Relaxed structures from a DFT study of interstitial B in La2O3 (P-3m1)

They can include metastable forms and reference structures, such as a clean host or a free molecule. Learned potentials proposed many of the starting structures, and made any amorphous part.

A periodic cell (BLa24O36, atomic moments summing to 0.6 μB), relaxed in r2SCAN:
61
Lattice="7.8705 0 -6.1266 -3.9353 6.8161 -6.1266 3.9353 6.8161 6.1266" pbc="T T T"
O 5.929 5.702 -8.474
O 1.925 5.676 -8.3
O 3.973 9.023 -8.229
La 3.884 4.576 -7.732
La 1.947 7.933 -7.591
La 5.957 7.878 -7.631
O 5.934 4.391 -6.335
B 5.883 3.113 -6.113
O 0.04 6.782 -6.116
O 3.922 6.831 -6.072
O 1.972 10.205 -6.133
O 5.892 10.23 -6.121
La -1.926 5.647 -4.667
La 2.041 5.663 -4.649
La 0.041 9.048 -4.625
La 3.939 9.104 -4.608
La 7.894 9.111 -4.638
La 5.861 12.506 -4.63
La 3.844 2.161 -4.491
La 7.934 2.167 -4.503
La 5.901 5.835 -4.445
O 0.072 4.514 -4.033
O -1.903 7.933 -3.994
O 1.992 7.94 -3.964
O 7.841 11.388 -4.013
O 5.892 1.127 -3.864
O 4.005 4.487 -3.925
O 7.796 4.484 -3.929
O 5.91 8.06 -3.886
O 3.903 11.361 -3.947
O -0.06 2.261 -2.235
O 9.811 5.562 -2.202
O 2.032 5.687 -2.214
O 0.018 9.06 -2.176
O 7.923 9.108 -2.226
O 3.872 2.229 -2.078
O 5.913 5.736 -2.058
O 3.932 9.098 -2.136
O 1.935 12.472 -2.136
La 0.092 4.554 -1.62
La 9.823 7.794 -1.588
La 1.875 1.117 -1.474
La 3.95 4.528 -1.483
La 7.851 4.476 -1.483
La 1.988 7.936 -1.505
La -0.02 11.307 -1.512
La 3.916 11.364 -1.498
La 5.938 8.04 -1.449
O 1.937 3.449 -0.035
O 3.899 6.787 0.023
O 0.004 6.866 -0.029
O 1.955 10.181 0.036
O 5.925 10.174 -0.038
O 7.885 6.799 0.057
La 1.927 5.595 1.472
La 5.861 5.649 1.514
La 3.879 9.038 1.488
O 1.94 7.857 2.122
O 3.921 4.5 2.154
O 5.822 7.891 2.211
O 3.915 6.801 6.088

A periodic cell (BLa24O36, atomic moments summing to 0.6 μB), relaxed in r2SCAN:
61
Lattice="7.8705 0 -6.1266 -3.9353 6.8161 -6.1266 3.9353 6.8161 6.1266" pbc="T T T"
O 5.897 5.364 -8.506
O 1.913 5.739 -8.171
La 6.048 7.59 -7.776
La 3.883 4.454 -7.676
La 1.984 7.995 -7.461
O 4.29 9.234 -7.169
B 5.635 9.718 -6.623
O 4.051 6.445 -6.172
O -0.054 6.846 -6.196
O 7.715 0.095 -6.115
O 5.904 3.241 -6.149
O 5.564 10.974 -6.028
La 7.877 2.266 -4.858
La -2.061 5.551 -4.743
La 2.02 5.58 -4.705
La -0.031 9 -4.664
La 7.827 9.04 -4.671
La 3.975 2.229 -4.589
La 5.842 5.648 -4.638
La 3.946 9.135 -4.578
La 5.857 12.682 -4.47
O 0.01 4.472 -4.165
O 2.047 7.883 -4.139
O -2.071 7.862 -4.014
O 7.727 11.336 -4.028
O 3.934 4.447 -3.933
O 7.803 4.431 -3.91
O 5.849 7.922 -3.903
O 3.854 11.411 -3.834
O 6.106 1.325 -3.666
O 0.002 2.206 -2.296
O 1.946 5.633 -2.28
O 9.79 5.705 -2.314
O 0.103 8.893 -2.332
O 7.853 9.024 -2.267
O 5.792 5.723 -2.182
O 3.939 2.196 -2.134
O 3.897 9.101 -2.084
O 1.84 12.44 -2.125
La 0.024 4.449 -1.661
La 1.964 1.076 -1.567
La 1.986 7.869 -1.574
La 9.822 7.923 -1.609
La -0.141 11.217 -1.564
La 3.908 4.496 -1.509
La 7.778 4.753 -1.541
La 5.899 7.979 -1.503
La 3.857 11.388 -1.48
O 1.887 3.366 -0.07
O -0.056 6.598 -0.122
O 5.698 3.483 0.011
O 3.884 6.719 0.022
O 7.905 6.898 -0.037
O 6.018 10.128 -0.018
O 1.826 10.196 -0.019
La 3.922 8.997 1.42
La 1.907 5.614 1.453
La 5.791 5.603 1.539
O 1.923 7.911 2.022
O 5.914 7.889 2.136
O 3.841 4.449 2.168

A periodic cell (BLa48O72, charge +3), relaxed in r2SCAN:
121
Lattice="-11.8058 -6.8161 0 0 -13.6322 0 -7.8705 0 12.2532" pbc="T T T"
O -3.833 -13.674 0.021
O -11.819 -13.544 0.036
O -9.878 -10.318 0.006
O -1.905 -10.273 0.014
O -7.815 -6.707 0.019
O -5.983 -3.457 0.06
O -1.697 -3.268 0.14
O -9.834 -17.347 0.157
La -9.642 -8.053 0.688
La -11.791 -18.213 1.526
La -9.833 -14.777 1.517
La -5.878 -14.767 1.51
La -11.783 -11.412 1.479
La -7.872 -11.356 1.504
La -3.9 -11.382 1.515
La -5.907 -7.954 1.502
La -1.974 -7.969 1.498
La -7.811 -4.529 1.484
La -3.933 -4.55 1.513
La -1.911 -1.129 1.538
O -11.797 -15.928 2.133
O -7.854 -15.895 2.144
O -5.89 -12.485 2.137
O -3.951 -9.113 2.144
O -8.009 -9.007 2.114
O -1.962 -5.686 2.136
O -3.894 -2.269 2.14
O -9.826 -12.518 2.165
O -1.937 -12.517 2.196
O -5.884 -5.683 2.171
O -11.295 -8.548 2.502
O -10.135 -6.421 2.506
B -10.51 -7.596 3.131
O -13.788 -14.788 3.928
O -9.839 -14.77 3.928
O -5.881 -14.759 3.941
O -11.832 -11.293 3.88
O -7.855 -11.328 3.921
O -5.933 -7.976 3.918
O -7.971 -4.557 3.885
O -3.945 -4.552 3.923
O -11.732 -18.16 3.962
O -3.917 -11.37 3.96
O -13.724 -8.029 3.982
O -10.002 -7.872 4.381
La -13.739 -19.323 4.633
La -11.815 -15.883 4.591
La -7.859 -15.876 4.596
La -13.789 -12.522 4.579
La -9.842 -12.488 4.597
La -5.892 -12.488 4.596
La -7.856 -9.098 4.587
La -3.949 -9.095 4.599
La -5.928 -5.687 4.596
La -3.939 -2.291 4.594
La -11.947 -9.254 4.94
La -9.815 -5.49 4.93
O -9.819 -16.999 6.109
O -11.801 -13.615 6.092
O -7.871 -13.63 6.072
O -13.791 -10.335 6.071
O -9.849 -10.321 6.109
O -5.958 -10.172 6.08
O -15.699 -6.812 6.145
O -7.822 -6.76 6.122
O -3.946 -6.801 6.093
O -5.927 -3.442 6.091
O -13.771 -17.053 6.151
O -11.948 -6.698 6.236
La -15.73 -18.152 7.609
La -13.773 -14.787 7.62
La -9.833 -14.771 7.588
La -15.724 -11.429 7.579
La -7.903 -11.356 7.583
La -9.848 -7.952 7.632
La -5.918 -7.971 7.629
La -13.769 -7.854 7.631
La -5.872 -1.133 7.595
La -11.796 -11.438 7.695
La -7.799 -4.554 7.658
La -11.845 -4.52 7.704
O -5.906 -12.507 8.231
O -15.715 -9.119 8.229
O -11.816 -9.11 8.2
O -9.834 -5.676 8.245
O -15.744 -15.882 8.29
O -11.809 -15.88 8.303
O -13.769 -12.538 8.313
O -9.825 -12.524 8.301
O -7.905 -9.075 8.278
O -5.881 -5.723 8.318
O -7.828 -2.255 8.261
O -13.79 -5.625 8.371
O -9.841 -14.785 10.027
O -15.724 -11.411 10.032
O -7.871 -11.328 10.023
O -13.742 -7.932 10.04
O -15.746 -18.139 10.051
O -13.754 -14.793 10.116
O -11.8 -11.369 10.112
O -9.851 -7.956 10.07
O -7.868 -4.568 10.052
O -17.735 -14.841 10.158
O -17.63 -7.982 10.228
O -11.758 -4.507 10.178
La -17.716 -19.231 10.621
La -15.598 -9.196 10.57
La -7.927 -2.297 10.64
La -15.71 -15.892 10.729
La -11.78 -15.849 10.749
La -17.693 -12.537 10.744
La -9.803 -12.516 10.745
La -11.815 -9.093 10.732
La -7.922 -9.112 10.73
La -9.817 -5.712 10.736
La -13.775 -12.519 10.757
La -13.77 -5.652 10.772
O -15.731 -13.613 12.225
O -7.877 -13.646 12.171
O -13.822 -10.194 12.183
O -11.805 -6.85 12.242

A periodic cell (BLa48O72, charge +1), relaxed in r2SCAN:
121
Lattice="-11.8058 -6.8161 0 0 -13.6322 0 -7.8705 0 12.2532" pbc="T T T"
O -11.79 -20.417 0.04
O -7.888 -13.665 0.021
O -3.948 -13.666 0.04
O -9.852 -10.202 0.042
O -3.962 -6.744 0.027
O -5.879 -3.456 0.035
O -7.771 -6.71 0.123
O -1.96 -3.395 0.051
La -3.865 -4.508 1.32
La -11.763 -18.186 1.508
La -9.821 -14.771 1.519
La -5.926 -14.746 1.503
La -3.957 -11.351 1.509
La -11.817 -11.344 1.521
La -7.892 -11.313 1.514
La -1.968 -8.026 1.452
La -9.825 -7.914 1.514
La -1.974 -1.099 1.509
La -5.885 -7.855 1.558
La -7.788 -4.55 1.587
O -11.762 -15.92 2.134
O -5.934 -12.462 2.144
O -1.966 -12.435 2.134
O -3.987 -9.081 2.129
O -7.864 -15.92 2.183
O -9.842 -12.49 2.159
O -11.791 -9.06 2.166
O -7.853 -9.038 2.175
O -9.782 -5.655 2.205
O -2.023 -5.718 2.184
O -3.967 -2.32 2.242
O -5.672 -5.54 2.397
O -13.753 -15.033 3.863
O -6.001 -14.661 3.931
O -11.795 -11.362 3.918
O -3.956 -11.372 3.944
O -13.764 -7.844 3.866
O -11.762 -18.208 3.955
O -9.829 -14.756 3.957
O -7.904 -11.305 3.958
O -9.832 -7.925 3.969
O -5.914 -7.89 3.977
O -7.808 -4.555 4.015
La -13.566 -12.857 4.545
La -13.755 -19.252 4.608
La -11.738 -15.978 4.616
La -7.874 -15.893 4.646
La -9.829 -12.479 4.614
La -5.952 -12.416 4.624
La -3.972 -9.111 4.62
La -11.779 -9.042 4.567
La -7.863 -9.039 4.627
La -9.789 -5.671 4.649
La -4.009 -1.957 4.62
La -5.859 -5.664 4.759
O -3.369 -4.26 4.963
B -14.038 -10.718 5.77
O -11.803 -13.718 6.073
O -3.981 -13.569 6.122
O -9.895 -10.19 6.142
O -5.928 -10.209 6.124
O -13.912 -9.418 6.094
O -3.928 -7.01 6.11
O -7.787 -6.77 6.087
O -9.822 -3.396 6.139
O -13.767 -17.066 6.16
O -7.907 -13.593 6.16
O -11.804 -6.775 6.185
O -5.992 -3.339 6.164
La -15.765 -18.144 7.657
La -13.815 -14.781 7.685
La -9.83 -14.748 7.654
La -11.832 -11.38 7.684
La -7.9 -11.361 7.652
La -9.904 -7.976 7.657
La -5.922 -7.974 7.659
La -11.794 -4.511 7.657
La -7.877 -4.507 7.663
La -5.909 -1.119 7.707
La -15.808 -11.371 7.768
La -13.776 -7.789 7.785
O -15.769 -15.904 8.345
O -11.801 -15.871 8.315
O -9.876 -12.488 8.312
O -5.926 -12.476 8.322
O -7.907 -9.082 8.293
O -9.824 -5.686 8.293
O -5.914 -5.687 8.306
O -7.87 -2.241 8.348
O -13.817 -12.506 8.409
O -15.74 -9.089 8.375
O -11.865 -9.101 8.352
O -13.774 -5.551 8.364
O -15.765 -18.16 10.099
O -17.74 -14.763 10.103
O -13.792 -14.789 10.13
O -9.825 -14.742 10.12
O -11.819 -11.371 10.147
O -7.893 -11.351 10.097
O -9.877 -7.954 10.094
O -11.764 -4.508 10.126
O -7.868 -4.52 10.104
O -15.791 -11.361 10.165
O -17.69 -7.918 10.16
O -13.79 -7.885 10.17
La -11.801 -15.857 10.733
La -7.898 -9.082 10.748
La -9.817 -5.693 10.723
La -17.713 -19.26 10.777
La -15.781 -15.904 10.785
La -17.747 -12.511 10.801
La -13.801 -12.503 10.799
La -9.846 -12.477 10.776
La -15.728 -9.085 10.809
La -11.847 -9.095 10.787
La -13.78 -5.605 10.785
La -7.856 -2.247 10.786
O -17.693 -17.049 12.238
O -13.809 -10.202 12.227
O -9.849 -10.175 12.249
O -7.895 -6.803 12.237

A periodic cell (BLa48O72, charge -1, atomic moments summing to 1.1 μB), relaxed in r2SCAN:
121
Lattice="-11.8058 -6.8161 0 0 -13.6322 0 -7.8705 0 12.2532" pbc="T T T"
O -7.91 -13.606 0.031
O -3.909 -13.632 0.012
O -9.832 -10.211 0.005
O -7.87 -6.854 0.012
O -5.905 -3.42 0.023
La -1.962 -7.922 1.426
La -11.79 -18.174 1.466
La -5.897 -14.77 1.499
La -9.808 -14.736 1.48
La -7.874 -11.36 1.517
La -3.92 -11.376 1.471
La -11.787 -11.333 1.497
La -9.823 -7.952 1.513
La -5.92 -7.953 1.483
La -7.86 -4.539 1.507
La -3.946 -4.537 1.492
La -1.955 -1.16 1.48
O -11.764 -15.892 2.084
O -5.908 -12.505 2.14
O -1.945 -12.529 2.1
O -3.958 -9.091 2.086
O -9.816 -5.682 2.146
O -1.96 -5.608 2.077
O -7.859 -15.902 2.156
O -9.839 -12.477 2.173
O -11.784 -9.072 2.17
O -7.867 -9.093 2.178
O -5.903 -5.683 2.155
O -3.939 -2.271 2.15
O -13.768 -14.665 3.698
O -11.791 -18.18 3.85
O -3.927 -11.375 3.848
O -9.799 -14.738 3.924
O -11.809 -11.347 3.937
O -13.771 -8.018 3.929
O -5.916 -7.935 3.93
O -3.929 -4.545 3.934
O -5.892 -14.763 3.951
O -7.854 -11.358 3.958
O -9.826 -7.941 3.962
O -7.868 -4.535 3.951
La -13.76 -19.383 4.54
La -11.756 -15.883 4.51
La -3.95 -9.071 4.516
La -7.862 -15.896 4.612
La -13.761 -12.517 4.574
La -9.839 -12.481 4.622
La -5.875 -12.479 4.603
La -11.791 -9.091 4.621
La -7.859 -9.085 4.622
La -9.848 -5.661 4.604
La -5.896 -5.675 4.615
La -3.935 -2.286 4.609
O -13.742 -15.886 5.868
O -9.806 -17.029 6.098
O -7.864 -13.628 6.124
O -11.74 -13.505 6.121
O -13.765 -10.218 6.139
O -9.83 -10.217 6.126
O -5.93 -10.235 6.106
O -11.779 -6.842 6.119
O -7.86 -6.813 6.127
O -3.995 -6.718 6.145
O -5.897 -3.408 6.124
O -3.94 -0.034 6.133
B -13.774 -17.203 6.221
La -9.85 -14.764 7.636
La -15.744 -11.352 7.634
La -7.869 -11.365 7.638
La -11.796 -11.348 7.64
La -9.814 -7.958 7.64
La -5.876 -7.952 7.639
La -7.854 -4.545 7.632
La -5.909 -1.144 7.628
La -15.763 -18.24 7.739
La -13.768 -7.963 7.652
La -11.768 -4.592 7.742
La -13.778 -14.668 7.825
O -9.831 -12.487 8.312
O -5.951 -12.531 8.334
O -15.744 -9.084 8.297
O -11.782 -9.077 8.311
O -7.854 -9.092 8.3
O -9.778 -5.71 8.335
O -5.905 -5.679 8.307
O -7.878 -2.271 8.283
O -15.759 -15.902 8.365
O -11.782 -15.886 8.362
O -13.768 -12.41 8.378
O -13.756 -5.751 8.406
O -17.707 -14.762 10.101
O -9.826 -14.753 10.09
O -15.755 -11.357 10.097
O -11.792 -11.352 10.117
O -7.863 -11.354 10.099
O -17.705 -7.964 10.077
O -13.768 -7.994 10.118
O -9.821 -7.952 10.112
O -7.86 -4.525 10.084
O -15.75 -18.204 10.16
O -13.779 -14.734 10.23
O -11.774 -4.551 10.165
La -17.71 -12.492 10.747
La -15.748 -9.095 10.747
La -7.854 -9.091 10.746
La -7.867 -2.261 10.736
La -17.726 -19.339 10.774
La -15.756 -15.922 10.785
La -11.782 -15.895 10.782
La -9.831 -12.492 10.752
La -13.78 -12.437 10.813
La -11.791 -9.088 10.754
La -13.759 -5.709 10.787
La -9.795 -5.678 10.773
O -17.687 -17.038 12.238
O -19.647 -13.59 12.226
O -13.805 -10.248 12.243
O -9.821 -10.24 12.236
O -19.638 -6.832 12.228
O -11.818 -6.816 12.242
O -9.807 -3.35 12.236

A periodic cell (BLa48O72, charge -3), relaxed in r2SCAN:
121
Lattice="-11.8058 -6.8161 0 0 -13.6322 0 -7.8705 0 12.2532" pbc="T T T"
O -9.915 -17.087 0.041
O -7.877 -13.542 0.041
O -9.852 -10.21 0.024
O -11.813 -6.83 0.025
O -5.828 -3.449 0.04
O -1.955 -3.402 0.025
O -3.856 -13.549 0.058
O -7.846 -6.921 0.058
O -0.112 -6.782 0.058
La -11.773 -18.182 1.479
La -9.857 -14.778 1.452
La -5.907 -14.747 1.452
La -11.841 -11.361 1.504
La -7.901 -11.387 1.481
La -3.922 -11.364 1.524
La -9.822 -7.977 1.503
La -5.92 -7.963 1.521
La -1.973 -7.932 1.522
La -7.855 -4.551 1.453
La -3.95 -4.506 1.481
La -1.958 -1.103 1.502
O -7.872 -15.902 2.099
O -9.892 -12.525 2.125
O -3.938 -9.085 2.134
O -9.791 -5.707 2.124
O -3.939 -2.212 2.124
O -11.822 -15.901 2.151
O -5.9 -12.483 2.152
O -1.952 -12.468 2.184
O -11.809 -9.085 2.166
O -7.861 -9.117 2.185
O -5.899 -5.692 2.152
O -2.002 -5.674 2.185
O -11.726 -18.203 3.861
O -9.829 -14.784 3.901
O -5.928 -14.767 3.901
O -7.941 -11.417 3.862
O -11.819 -11.349 3.935
O -9.844 -7.961 3.936
O -13.764 -7.945 3.933
O -7.864 -4.522 3.901
O -3.956 -4.454 3.862
O -13.768 -14.759 4.004
O -3.937 -11.368 4.005
O -5.917 -7.948 4.004
La -13.715 -19.285 4.62
La -11.794 -15.954 4.604
La -7.874 -15.903 4.573
La -13.829 -12.451 4.62
La -9.879 -12.523 4.588
La -5.957 -12.48 4.608
La -7.886 -9.153 4.62
La -11.808 -9.086 4.604
La -3.937 -9.086 4.636
La -9.799 -5.693 4.587
La -5.871 -5.64 4.607
La -3.945 -2.223 4.587
O -13.407 -17.243 6.005
O -6.27 -10.439 6.004
O -3.945 -6.391 6.005
O -7.89 -13.658 6.103
O -11.715 -13.579 6.127
O -13.772 -10.197 6.098
O -9.863 -10.229 6.099
O -11.793 -6.831 6.098
O -7.963 -6.76 6.126
O -9.81 -3.406 6.103
O -5.922 -3.377 6.105
O -3.937 -0.106 6.127
O -15.744 -15.901 6.923
La -9.812 -14.74 7.636
La -11.774 -11.349 7.627
La -13.784 -7.984 7.631
La -9.868 -7.924 7.628
La -7.91 -4.531 7.635
La -5.896 -1.17 7.637
La -15.741 -18.277 7.685
La -13.688 -14.71 7.681
La -15.753 -11.392 7.651
La -7.841 -11.349 7.653
La -5.996 -7.902 7.684
La -11.835 -4.519 7.652
O -11.733 -15.879 8.32
O -5.924 -12.57 8.321
O -9.84 -12.493 8.312
O -13.728 -12.433 8.315
O -15.743 -9.087 8.314
O -11.809 -9.087 8.295
O -7.95 -9.074 8.315
O -13.748 -5.749 8.316
O -9.842 -5.677 8.311
O -5.963 -5.624 8.321
O -7.872 -2.271 8.312
B -15.743 -15.903 8.355
O -9.816 -14.754 10.108
O -7.893 -11.377 10.115
O -15.751 -11.33 10.114
O -11.792 -11.337 10.088
O -17.714 -7.977 10.109
O -13.766 -7.976 10.091
O -9.866 -7.945 10.088
O -11.783 -4.547 10.115
O -7.895 -4.525 10.108
O -15.74 -18.335 10.233
O -17.851 -14.691 10.24
O -13.642 -14.682 10.242
La -17.734 -19.316 10.748
La -15.744 -15.901 10.724
La -11.793 -15.916 10.749
La -17.705 -12.474 10.748
La -13.784 -12.458 10.746
La -7.901 -9.109 10.748
La -13.742 -5.691 10.748
La -9.858 -12.488 10.757
La -15.729 -9.074 10.759
La -11.807 -9.085 10.768
La -9.837 -5.695 10.756
La -7.873 -2.27 10.769
O -13.77 -10.208 12.25
O -9.858 -10.226 12.25
O -11.796 -6.826 12.25

A periodic cell (BLa48O72, charge -2, atomic moments summing to 0.6 μB), relaxed in r2SCAN:
121
Lattice="-11.8058 -6.8161 0 0 -13.6322 0 -7.8705 0 12.2532" pbc="T T T"
O -9.843 -16.961 0.01
O -5.934 -17.046 0.021
O -4.139 -13.66 0.029
O -7.885 -13.631 0.004
O -5.904 -10.23 0.008
O -1.999 -10.161 0.004
O -7.812 -6.827 0.027
O -3.947 -6.814 0.013
O -0.013 -6.797 0.007
O -2.075 -3.566 0.048
La -9.857 -14.752 1.51
La -5.934 -14.765 1.516
La -7.879 -11.355 1.509
La -3.95 -11.376 1.511
La -11.835 -11.345 1.51
La -5.908 -7.952 1.503
La -1.987 -7.952 1.508
La -3.945 -4.566 1.51
La -7.877 -4.537 1.519
La -11.806 -18.122 1.581
La -9.79 -7.946 1.576
La -2.087 -1.204 1.707
O -7.903 -15.893 2.189
O -11.82 -15.836 2.213
O -9.852 -12.482 2.173
O -5.931 -12.492 2.2
O -2.004 -12.499 2.234
O -11.814 -9.098 2.232
O -7.826 -9.113 2.209
O -3.948 -9.103 2.169
O -5.921 -5.684 2.181
O -1.969 -5.695 2.198
O -9.811 -5.639 2.253
O -4.042 -2.33 2.267
O -11.831 -18.155 4.042
O -13.806 -14.781 3.969
O -9.859 -14.757 3.982
O -5.923 -14.762 4.001
O -11.814 -11.364 3.962
O -3.965 -11.361 3.96
O -7.894 -11.348 3.977
O -9.828 -7.941 4.033
O -5.905 -7.938 3.958
O -3.934 -4.569 3.983
O -7.857 -4.518 3.973
O -13.812 -7.979 4.123
La -11.836 -15.878 4.644
La -7.893 -15.891 4.625
La -13.774 -12.506 4.627
La -9.848 -12.485 4.617
La -5.929 -12.493 4.628
La -7.856 -9.078 4.639
La -3.96 -9.097 4.616
La -9.831 -5.65 4.647
La -5.913 -5.676 4.623
La -13.808 -19.296 4.659
La -11.788 -9.102 4.656
La -3.995 -2.32 4.692
O -13.85 -17.05 6.115
O -11.863 -13.629 6.093
O -7.881 -13.612 6.073
O -3.952 -13.599 6.136
O -13.76 -10.294 6.149
O -9.87 -10.199 6.102
O -5.907 -10.176 6.095
O -7.849 -6.771 6.122
O -3.952 -6.824 6.143
O -9.838 -3.424 6.105
O -5.877 -3.439 6.099
O -11.801 -6.809 6.163
La -15.752 -18.166 7.631
La -13.809 -14.779 7.625
La -9.863 -14.776 7.553
La -15.73 -11.379 7.637
La -11.834 -11.361 7.63
La -7.887 -11.325 7.576
La -13.767 -7.95 7.615
La -9.858 -7.927 7.627
La -5.909 -7.928 7.631
La -11.82 -4.557 7.62
La -7.866 -4.541 7.626
La -5.886 -1.119 7.582
O -11.875 -15.938 8.201
O -9.858 -12.474 8.194
O -5.914 -12.47 8.208
O -15.7 -9.112 8.225
O -7.885 -9.022 8.235
O -7.854 -2.277 8.192
O -15.774 -15.897 8.297
O -13.779 -12.521 8.305
O -11.809 -9.085 8.283
O -13.786 -5.689 8.278
O -9.843 -5.662 8.285
O -5.901 -5.666 8.301
O -9.934 -14.82 9.812
O -7.885 -11.262 9.899
O -17.629 -7.972 9.9
O -15.704 -18.148 10.069
O -13.784 -14.794 10.063
O -17.726 -14.749 10.08
O -15.738 -11.355 10.077
O -11.839 -11.343 10.073
O -13.774 -7.952 10.068
O -9.853 -7.937 10.073
O -7.875 -4.558 10.071
O -11.828 -4.535 10.06
La -17.74 -19.303 10.698
La -15.76 -15.902 10.743
La -11.785 -15.883 10.702
La -17.716 -12.474 10.747
La -9.812 -12.484 10.676
La -15.757 -9.076 10.71
La -11.806 -9.093 10.739
La -7.883 -9.091 10.713
La -13.787 -5.678 10.735
La -9.85 -5.655 10.746
La -7.843 -2.234 10.674
La -13.77 -12.517 10.751
O -8.97 -14.26 12.026
B -19.563 -20.367 12.178
O -17.66 -10.251 12.24

A periodic cell (BLa48O72, atomic moments summing to 0.6 μB), relaxed in r2SCAN:
121
Lattice="-11.8058 -6.8161 0 0 -13.6322 0 -7.8705 0 12.2532" pbc="T T T"
O -3.925 -13.681 0.033
O -7.87 -13.624 0.002
O -1.958 -10.186 0.013
O -2.004 -3.471 0.012
O -0.291 -0.825 0.122
La -5.932 -14.78 1.516
La -9.821 -14.728 1.512
La -11.819 -11.35 1.536
La -7.846 -11.36 1.507
La -3.883 -11.386 1.501
La -5.895 -7.963 1.488
La -1.973 -7.941 1.5
La -7.887 -4.569 1.523
La -3.956 -4.574 1.504
La -11.771 -18.028 1.607
La -9.843 -7.999 1.577
La -2.107 -1.237 1.656
O -3.928 -9.11 2.148
O -7.89 -15.915 2.171
O -11.787 -15.812 2.211
O -9.825 -12.471 2.172
O -5.88 -12.494 2.155
O -1.89 -12.546 2.167
O -7.866 -9.091 2.156
O -5.914 -5.696 2.167
O -1.975 -5.683 2.175
O -4.038 -2.337 2.239
O -11.832 -9.135 2.321
O -9.841 -5.682 2.279
O -3.896 -11.381 3.936
O -5.895 -7.96 3.929
O -11.814 -18.118 4.021
O -13.787 -14.772 3.953
O -5.934 -14.752 3.974
O -9.827 -14.743 3.978
O -11.81 -11.398 4.004
O -7.849 -11.355 3.957
O -13.838 -7.989 4.038
O -9.822 -7.975 4.002
O -3.94 -4.571 3.959
O -7.861 -4.543 3.98
La -13.747 -19.334 4.627
La -7.885 -15.91 4.624
La -13.794 -12.509 4.624
La -9.824 -12.48 4.623
La -5.879 -12.49 4.611
La -7.844 -9.085 4.625
La -3.935 -9.096 4.596
La -9.845 -5.683 4.642
La -5.896 -5.696 4.609
La -11.811 -15.853 4.667
La -11.813 -9.108 4.667
La -4.004 -2.313 4.681
O -13.792 -17.025 6.143
O -9.842 -17.032 6.12
O -11.833 -13.651 6.141
O -3.946 -13.629 6.126
O -9.835 -10.231 6.124
O -5.868 -10.188 6.085
O -11.821 -6.822 6.099
O -7.839 -6.811 6.114
O -3.931 -6.824 6.12
O -5.875 -3.424 6.103
O -7.864 -13.622 6.15
O -13.81 -10.26 6.164
La -15.678 -18.139 7.571
La -13.768 -14.755 7.644
La -9.832 -14.771 7.609
La -11.839 -11.363 7.614
La -7.875 -11.346 7.587
La -13.796 -7.954 7.629
La -9.847 -7.971 7.618
La -5.882 -7.953 7.626
La -7.862 -4.609 7.566
La -11.794 -4.538 7.623
La -5.922 -1.097 7.623
La -15.745 -11.348 7.651
O -5.85 -12.445 8.213
O -7.855 -2.336 8.21
O -15.726 -15.877 8.294
O -11.803 -15.902 8.283
O -13.789 -12.489 8.321
O -9.868 -12.483 8.25
O -15.782 -9.063 8.309
O -11.823 -9.094 8.275
O -7.865 -9.062 8.256
O -13.748 -5.694 8.267
O -9.85 -5.706 8.252
O -5.882 -5.689 8.286
O -15.635 -18.106 10.017
O -9.806 -14.768 10.009
O -7.876 -11.332 9.954
O -7.881 -4.661 10.008
O -17.7 -14.779 10.081
O -13.748 -14.746 10.097
O -11.824 -11.35 10.083
O -15.755 -11.334 10.104
O -13.79 -7.957 10.072
O -9.852 -7.975 10.061
O -17.783 -7.889 10.083
O -11.784 -4.539 10.065
La -17.584 -19.171 10.616
La -7.871 -2.442 10.6
La -15.706 -15.872 10.746
La -11.777 -15.894 10.733
La -17.707 -12.521 10.741
La -9.873 -12.464 10.66
La -11.827 -9.084 10.737
La -7.873 -9.097 10.714
La -15.785 -9.044 10.743
La -13.746 -5.676 10.732
La -9.852 -5.718 10.729
La -13.794 -12.475 10.756
B -19.445 -20.11 12.214
O -17.69 -17.018 12.235
O -17.749 -10.237 12.226
O -13.776 -10.222 12.245
O -15.662 -6.772 12.218
O -11.803 -6.825 12.236
O -7.871 -6.822 12.245
O -13.764 -3.405 12.252
